Relaxed structures: MgAl2O4

In MgAl2O4, one Mg atom in 6 was replaced by Co, Ni or Cd. All runs used one cell of 42 atoms, in which the atoms and the lattice relaxed.

Co substituting for Mg in MgAl2O4 (Cmcm), 1 in 6, spin-polarized, relaxed in HSE06:
{"group": "Amm2", "cell": {"a": 9.375, "b": 8.314, "c": 9.166}, "sites": [["Al", "4c", 0.1763, 0, 0.6988], ["Al", "4c", 0.3232, 0, 0.9676], ["Al", "8f", 0.1779, 0.1659, 0.1992], ["Al", "8f", 0.3235, 0.1666, 0.4675], ["Co", "2a", 0, 0, 0.4501], ["Mg", "2b", 0.5, 0, 0.2229], ["Mg", "4d", 0, 0.1677, 0.9448], ["Mg", "4e", 0.5, 0.1666, 0.7219], ["O", "2a", 0, 0, 0.7861], ["O", "2b", 0.5, 0, 0.8812], ["O", "4c", 0.1404, 0, 0.0637], ["O", "4c", 0.254, 0, 0.3314], ["O", "4c", 0.3598, 0, 0.603], ["O", "4d", 0, 0.1668, 0.2844], ["O", "4e", 0.5, 0.1673, 0.3815], ["O", "8f", 0.1406, 0.1672, 0.5638], ["O", "8f", 0.2498, 0.1669, 0.8332], ["O", "8f", 0.3602, 0.167, 0.1026]]}

Co substituting for Mg in MgAl2O4 (Cmcm), 1 in 6, spin-polarized, relaxed in PBEsol:
{"group": "Amm2", "cell": {"a": 9.393, "b": 8.34, "c": 9.198}, "sites": [["Al", "4c", 0.1753, 0, 0.6983], ["Al", "4c", 0.323, 0, 0.9672], ["Al", "8f", 0.1778, 0.1655, 0.1997], ["Al", "8f", 0.3235, 0.1665, 0.4672], ["Co", "2a", 0, 0, 0.4516], ["Mg", "2b", 0.5, 0, 0.2227], ["Mg", "4d", 0, 0.1685, 0.9452], ["Mg", "4e", 0.5, 0.1665, 0.7216], ["O", "2a", 0, 0, 0.7869], ["O", "2b", 0.5, 0, 0.8811], ["O", "4c", 0.14, 0, 0.0635], ["O", "4c", 0.2552, 0, 0.3309], ["O", "4c", 0.3598, 0, 0.6033], ["O", "4d", 0, 0.1656, 0.2855], ["O", "4e", 0.5, 0.1674, 0.3814], ["O", "8f", 0.1399, 0.1672, 0.5632], ["O", "8f", 0.2496, 0.167, 0.833], ["O", "8f", 0.3602, 0.1672, 0.1028]]}

Co substituting for Mg in MgAl2O4 (Cmcm), 1 in 6, spin-polarized, relaxed in r2SCAN:
{"group": "Amm2", "cell": {"a": 9.386, "b": 8.321, "c": 9.177}, "sites": [["Al", "4c", 0.1759, 0, 0.6987], ["Al", "4c", 0.3232, 0, 0.9674], ["Al", "8f", 0.1778, 0.1657, 0.1995], ["Al", "8f", 0.3237, 0.1666, 0.4673], ["Co", "2a", 0, 0, 0.4507], ["Mg", "2b", 0.5, 0, 0.2225], ["Mg", "4d", 0, 0.168, 0.9453], ["Mg", "4e", 0.5, 0.1666, 0.7215], ["O", "2a", 0, 0, 0.7865], ["O", "2b", 0.5, 0, 0.881], ["O", "4c", 0.1403, 0, 0.0638], ["O", "4c", 0.2543, 0, 0.3312], ["O", "4c", 0.3598, 0, 0.6029], ["O", "4d", 0, 0.1665, 0.2847], ["O", "4e", 0.5, 0.1673, 0.3814], ["O", "8f", 0.1405, 0.1673, 0.5639], ["O", "8f", 0.2498, 0.167, 0.8332], ["O", "8f", 0.3602, 0.167, 0.1025]]}

Ni substituting for Mg in MgAl2O4 (Cmcm), 1 in 6, spin-polarized, relaxed in HSE06 (doubtful: the cells may differ in a second way, such as a distortion that only some of them made, so their differences needn't come from the stated change):
42
Lattice="4.1634 4.5857 0.0034 -4.1634 4.5857 0.0034 0 0.007 9.3808" pbc="T T T"
O -1.388 4.589 0.006
O 4.153 4.589 0.006
O 1.382 4.612 0.065
Al -0.014 3.337 0.693
Al 2.779 3.337 0.693
Al -2.781 3.378 0.702
O -1.391 2.12 1.031
O 1.382 2.12 1.043
O -0.008 6.706 1.035
Ni 1.382 5.481 1.986
Mg -0.026 1.035 2.432
O -0.012 4.133 2.358
O 2.776 4.133 2.358
O -2.781 4.164 2.356
Mg -1.373 5.62 2.435
O -1.358 2.137 3.69
O 1.382 2.127 3.687
O -0.041 6.723 3.693
Al -2.781 3.302 3.972
Al 0.004 3.374 4.044
Al 2.761 3.374 4.044
O -0.012 0.017 4.7
O -1.387 4.602 4.704
O 1.382 4.573 4.761
Al -2.781 5.812 5.388
Al -0.005 5.836 5.383
Al 2.77 5.836 5.383
O 1.382 7.071 5.731
O -0.001 2.48 5.754
O -1.397 7.066 5.757
Mg -1.394 3.583 7.035
Mg 1.382 3.579 6.967
Mg -0.005 8.169 7.039
O -2.781 5.037 7.054
O -0.003 5.041 7.053
O 2.768 5.041 7.053
O 0 2.494 8.363
O -1.399 7.079 8.367
O 1.382 7.068 8.366
Al -2.781 5.835 8.712
Al -0.021 5.84 8.688
Al 2.785 5.84 8.688

Ni substituting for Mg in MgAl2O4 (Cmcm), 1 in 6, spin-polarized, relaxed in PBEsol (doubtful: the cells may differ in a second way, such as a distortion that only some of them made, so their differences needn't come from the stated change):
42
Lattice="4.1783 4.6017 0.0043 -4.1783 4.6017 0.0043 0 0.0089 9.4053" pbc="T T T"
O -1.391 4.605 0.009
O 4.166 4.605 0.009
O 1.387 4.629 0.067
Al -2.791 3.384 0.713
Al -0.013 3.352 0.696
Al 2.788 3.352 0.696
O -1.394 2.122 1.037
O 1.387 2.126 1.05
O -0.01 6.724 1.041
Ni 1.387 5.488 1.962
Mg -0.035 1.044 2.436
O -2.791 4.184 2.363
O -0.006 4.151 2.365
O 2.781 4.151 2.365
Mg -1.369 5.646 2.441
O -1.357 2.145 3.697
O 1.387 2.133 3.696
O -0.046 6.747 3.702
Al -2.791 3.305 3.972
Al 0.007 3.389 4.059
Al 2.768 3.389 4.059
O -1.39 4.618 4.719
O 4.165 4.618 4.719
O 1.387 4.589 4.781
Al -2.791 5.829 5.402
Al -0.005 5.857 5.398
Al 2.78 5.857 5.398
O 1.387 7.101 5.748
O -0.001 2.492 5.775
O -1.402 7.094 5.779
Mg 1.387 3.589 6.983
Mg -1.399 3.597 7.051
O -2.791 5.056 7.076
O -0.003 5.059 7.074
O 2.777 5.059 7.074
Mg -0.004 8.198 7.055
O 0.002 2.51 8.384
O -1.405 7.112 8.388
O 1.387 7.098 8.388
Al -2.791 5.854 8.738
Al -0.023 5.865 8.71
Al 2.798 5.865 8.71

Ni substituting for Mg in MgAl2O4 (Cmcm), 1 in 6, spin-polarized, relaxed in r2SCAN (doubtful: the cells may differ in a second way, such as a distortion that only some of them made, so their differences needn't come from the stated change):
42
Lattice="4.1676 4.5911 0.0036 -4.1676 4.5911 0.0036 0 0.0073 9.3928" pbc="T T T"
O -1.389 4.595 0.006
O 4.156 4.595 0.006
O 1.384 4.618 0.067
Al -0.014 3.343 0.695
Al 2.781 3.343 0.695
Al -2.784 3.381 0.707
O -1.39 2.124 1.033
O 1.384 2.124 1.045
O -0.01 6.715 1.037
Ni 1.384 5.489 1.987
Mg -0.028 1.041 2.432
O -0.011 4.139 2.362
O 2.779 4.139 2.362
O -2.784 4.171 2.359
Mg -1.372 5.632 2.436
O -1.358 2.141 3.694
O 1.384 2.13 3.691
O -0.042 6.732 3.697
Al -2.784 3.304 3.973
Al 0.004 3.379 4.049
Al 2.763 3.379 4.049
O -1.388 4.607 4.711
O 4.155 4.607 4.711
O 1.384 4.578 4.769
Al -2.784 5.817 5.396
Al -0.005 5.841 5.39
Al 2.772 5.841 5.39
O 1.384 7.079 5.739
O -0.002 2.482 5.762
O -1.399 7.074 5.766
Mg -1.395 3.585 7.043
Mg 1.384 3.579 6.976
Mg -0.005 8.176 7.047
O -2.784 5.042 7.064
O -0.003 5.046 7.063
O 2.771 5.046 7.063
O 0.001 2.497 8.373
O -1.401 7.088 8.377
O 1.384 7.076 8.376
Al -2.784 5.84 8.722
Al -0.021 5.848 8.698
Al 2.789 5.848 8.698

Cd substituting for Mg in MgAl2O4 (Cmcm), 1 in 6, relaxed in HSE06:
{"group": "Amm2", "cell": {"a": 9.422, "b": 8.381, "c": 9.213}, "sites": [["Al", "4c", 0.1793, 0, 0.7003], ["Al", "4c", 0.3243, 0, 0.9686], ["Al", "8f", 0.1797, 0.1662, 0.1981], ["Al", "8f", 0.3251, 0.1676, 0.4689], ["Cd", "2a", 0, 0, 0.4463], ["Mg", "2b", 0.5, 0, 0.2232], ["Mg", "4d", 0, 0.1645, 0.9435], ["Mg", "4e", 0.5, 0.1667, 0.7238], ["O", "2a", 0, 0, 0.7834], ["O", "2b", 0.5, 0, 0.8816], ["O", "4c", 0.1415, 0, 0.0632], ["O", "4c", 0.2524, 0, 0.3318], ["O", "4c", 0.361, 0, 0.603], ["O", "4d", 0, 0.1769, 0.2751], ["O", "4e", 0.5, 0.1667, 0.3821], ["O", "8f", 0.1465, 0.1704, 0.5661], ["O", "8f", 0.2517, 0.1664, 0.834], ["O", "8f", 0.3618, 0.1655, 0.1034]]}

Cd substituting for Mg in MgAl2O4 (Cmcm), 1 in 6, relaxed in PBEsol:
{"group": "Amm2", "cell": {"a": 9.445, "b": 8.412, "c": 9.246}, "sites": [["Al", "4c", 0.1787, 0, 0.7001], ["Al", "4c", 0.3243, 0, 0.9684], ["Al", "8f", 0.1798, 0.1661, 0.1984], ["Al", "8f", 0.3251, 0.1675, 0.4688], ["Cd", "2a", 0, 0, 0.446], ["Mg", "2b", 0.5, 0, 0.223], ["Mg", "4d", 0, 0.165, 0.9441], ["Mg", "4e", 0.5, 0.1666, 0.7236], ["O", "2a", 0, 0, 0.7839], ["O", "2b", 0.5, 0, 0.8815], ["O", "4c", 0.1413, 0, 0.063], ["O", "4c", 0.2528, 0, 0.3318], ["O", "4c", 0.3611, 0, 0.6034], ["O", "4d", 0, 0.1769, 0.2753], ["O", "4e", 0.5, 0.1668, 0.3819], ["O", "8f", 0.1461, 0.1706, 0.5657], ["O", "8f", 0.2517, 0.1665, 0.834], ["O", "8f", 0.3621, 0.1656, 0.1038]]}

Cd substituting for Mg in MgAl2O4 (Cmcm), 1 in 6, relaxed in r2SCAN:
{"group": "Amm2", "cell": {"a": 9.434, "b": 8.391, "c": 9.226}, "sites": [["Al", "4c", 0.1791, 0, 0.7004], ["Al", "4c", 0.3244, 0, 0.9685], ["Al", "8f", 0.1796, 0.1662, 0.1982], ["Al", "8f", 0.3251, 0.1676, 0.4689], ["Cd", "2a", 0, 0, 0.4465], ["Mg", "2b", 0.5, 0, 0.2229], ["Mg", "4d", 0, 0.1646, 0.944], ["Mg", "4e", 0.5, 0.1667, 0.7235], ["O", "2a", 0, 0, 0.7836], ["O", "2b", 0.5, 0, 0.8815], ["O", "4c", 0.1415, 0, 0.0632], ["O", "4c", 0.2523, 0, 0.3319], ["O", "4c", 0.361, 0, 0.603], ["O", "4d", 0, 0.177, 0.2751], ["O", "4e", 0.5, 0.1667, 0.382], ["O", "8f", 0.1465, 0.1706, 0.5662], ["O", "8f", 0.2518, 0.1664, 0.834], ["O", "8f", 0.3619, 0.1655, 0.1034]]}
